Relaxed structures: FeCoNi4

One point defect at a time was put into FeCoNi4: Ni-on-Fe antisite; Co vacancy; H interstitial. The perfect cell has 36 atoms. Its lattice was held, and the atoms relaxed.

A neutral Ni-on-Fe antisite in FeCoNi4 (Pmm2), 36-atom cell, spin-polarized, relaxed in r2SCAN:
{"group": "Amm2", "cell": {"a": 7.404, "b": 7.07, "c": 14.811}, "sites": [["Co", "2b", 0.5, 0, 0.3333], ["Co", "2b", 0.5, 0, 0.8321], ["Co", "4c", 0.1659, 0, 0.3327], ["Co", "4c", 0.1676, 0, 0.834], ["Fe", "2b", 0.5, 0, 0.9996], ["Fe", "4c", 0.1664, 0, 0.9999], ["Fe", "4c", 0.1707, 0, 0.4996], ["Ni", "2b", 0.5, 0, 0.168], ["Ni", "2b", 0.5, 0, 0.4996], ["Ni", "2b", 0.5, 0, 0.6671], ["Ni", "4c", 0.1674, 0, 0.6677], ["Ni", "4c", 0.1679, 0, 0.1661], ["Ni", "4d", 0, 0.2475, 0.5846], ["Ni", "4d", 0, 0.2487, 0.4153], ["Ni", "4d", 0, 0.2494, 0.7499], ["Ni", "8f", 0.3332, 0.2495, 0.2501], ["Ni", "8f", 0.3334, 0.2495, 0.5847], ["Ni", "8f", 0.3345, 0.2491, 0.4153]]}

A neutral Ni-on-Fe antisite in FeCoNi4 (Pmm2), 36-atom cell, spin-polarized, relaxed in PBEsol:
{"group": "Amm2", "cell": {"a": 7.352, "b": 7.002, "c": 14.725}, "sites": [["Co", "2a", 0, 0, 0.167], ["Co", "2a", 0, 0, 0.6677], ["Co", "4c", 0.3327, 0, 0.6663], ["Co", "4c", 0.3333, 0, 0.1672], ["Fe", "2a", 0, 0, 0.4999], ["Fe", "4c", 0.3304, 0, 0.0001], ["Fe", "4c", 0.3337, 0, 0.4999], ["Ni", "2a", 0, 0, 0.0003], ["Ni", "2a", 0, 0, 0.3323], ["Ni", "2a", 0, 0, 0.8329], ["Ni", "4c", 0.3325, 0, 0.3337], ["Ni", "4c", 0.333, 0, 0.8326], ["Ni", "4e", 0.5, 0.2482, 0.9166], ["Ni", "4e", 0.5, 0.2488, 0.0844], ["Ni", "4e", 0.5, 0.2497, 0.2494], ["Ni", "8f", 0.1663, 0.2497, 0.5844], ["Ni", "8f", 0.1667, 0.2499, 0.4164], ["Ni", "8f", 0.1668, 0.2497, 0.2491]]}

A neutral Co vacancy in FeCoNi4 (Pmm2), 36-atom cell, spin-polarized, relaxed in r2SCAN:
{"group": "Amm2", "cell": {"a": 7.404, "b": 7.07, "c": 14.811}, "sites": [["Co", "2b", 0.5, 0, 0.8337], ["Co", "4c", 0.1672, 0, 0.8327], ["Co", "4c", 0.1675, 0, 0.3329], ["Fe", "2b", 0.5, 0, 0.0014], ["Fe", "2b", 0.5, 0, 0.4964], ["Fe", "4c", 0.1662, 0, 0.4994], ["Fe", "4c", 0.1679, 0, 0.9988], ["Ni", "2b", 0.5, 0, 0.1713], ["Ni", "2b", 0.5, 0, 0.6673], ["Ni", "4c", 0.1673, 0, 0.6673], ["Ni", "4c", 0.1688, 0, 0.1672], ["Ni", "4d", 0, 0.2495, 0.2498], ["Ni", "4d", 0, 0.2495, 0.0854], ["Ni", "4d", 0, 0.25, 0.9143], ["Ni", "8f", 0.3333, 0.2496, 0.2504], ["Ni", "8f", 0.3339, 0.2492, 0.5852], ["Ni", "8f", 0.334, 0.2481, 0.4147]]}

A neutral Co vacancy in FeCoNi4 (Pmm2), 36-atom cell, spin-polarized, relaxed in PBEsol:
{"group": "Amm2", "cell": {"a": 7.352, "b": 7.002, "c": 14.725}, "sites": [["Co", "2a", 0, 0, 0.6663], ["Co", "4c", 0.333, 0, 0.6673], ["Co", "4c", 0.3335, 0, 0.1672], ["Fe", "2a", 0, 0, 0.0023], ["Fe", "2a", 0, 0, 0.4986], ["Fe", "4c", 0.3321, 0, 0.501], ["Fe", "4c", 0.3325, 0, 0.0006], ["Ni", "2a", 0, 0, 0.3296], ["Ni", "2a", 0, 0, 0.8332], ["Ni", "4c", 0.3321, 0, 0.3327], ["Ni", "4c", 0.3322, 0, 0.8328], ["Ni", "4e", 0.5, 0.2494, 0.916], ["Ni", "4e", 0.5, 0.2499, 0.0849], ["Ni", "4e", 0.5, 0.2499, 0.7493], ["Ni", "8f", 0.1655, 0.2486, 0.085], ["Ni", "8f", 0.166, 0.249, 0.2487], ["Ni", "8f", 0.1664, 0.2498, 0.9162]]}

A neutral H interstitial in FeCoNi4 (Pmm2), 36-atom cell, spin-polarized, relaxed in r2SCAN:
{"group": "Amm2", "cell": {"a": 7.404, "b": 7.07, "c": 14.811}, "sites": [["Co", "4e", 0.5, 0.2488, 0.0827], ["Co", "8f", 0.1664, 0.2499, 0.5829], ["Fe", "4e", 0.5, 0.2392, 0.2497], ["Fe", "8f", 0.1658, 0.2485, 0.2497], ["H", "2b", 0.5, 0, 0.7512], ["Ni", "2a", 0, 0, 0.1644], ["Ni", "2a", 0, 0, 0.3356], ["Ni", "2a", 0, 0, 0.5], ["Ni", "2a", 0, 0, 0.6651], ["Ni", "2a", 0, 0, 0.835], ["Ni", "2a", 0, 0, 0.9999], ["Ni", "4c", 0.3318, 0, 0.8357], ["Ni", "4c", 0.3322, 0, 0.6645], ["Ni", "4c", 0.3322, 0, 0.164], ["Ni", "4c", 0.3323, 0, 0.336], ["Ni", "4c", 0.3331, 0, 0.9994], ["Ni", "4c", 0.3332, 0, 0.5002], ["Ni", "4e", 0.5, 0.2489, 0.4176], ["Ni", "8f", 0.1664, 0.25, 0.9172]]}

A neutral H interstitial in FeCoNi4 (Pmm2), 36-atom cell, spin-polarized, relaxed in PBEsol:
{"group": "Amm2", "cell": {"a": 7.352, "b": 7.002, "c": 14.725}, "sites": [["Co", "4d", 0, 0.2489, 0.9172], ["Co", "8f", 0.3337, 0.25, 0.9171], ["Fe", "4d", 0, 0.2416, 0.7501], ["Fe", "8f", 0.334, 0.2487, 0.7501], ["H", "2a", 0, 0, 0.2487], ["Ni", "2b", 0.5, 0, 0.1666], ["Ni", "2b", 0.5, 0, 0.3345], ["Ni", "2b", 0.5, 0, 0.4991], ["Ni", "2b", 0.5, 0, 0.6661], ["Ni", "2b", 0.5, 0, 0.835], ["Ni", "2b", 0.5, 0, 0.9993], ["Ni", "4c", 0.1667, 0, 0.4992], ["Ni", "4c", 0.1668, 0, 0.9992], ["Ni", "4c", 0.1675, 0, 0.8352], ["Ni", "4c", 0.1676, 0, 0.6658], ["Ni", "4c", 0.1688, 0, 0.3355], ["Ni", "4c", 0.1695, 0, 0.1652], ["Ni", "4d", 0, 0.249, 0.5827], ["Ni", "8f", 0.3336, 0.2499, 0.5829]]}
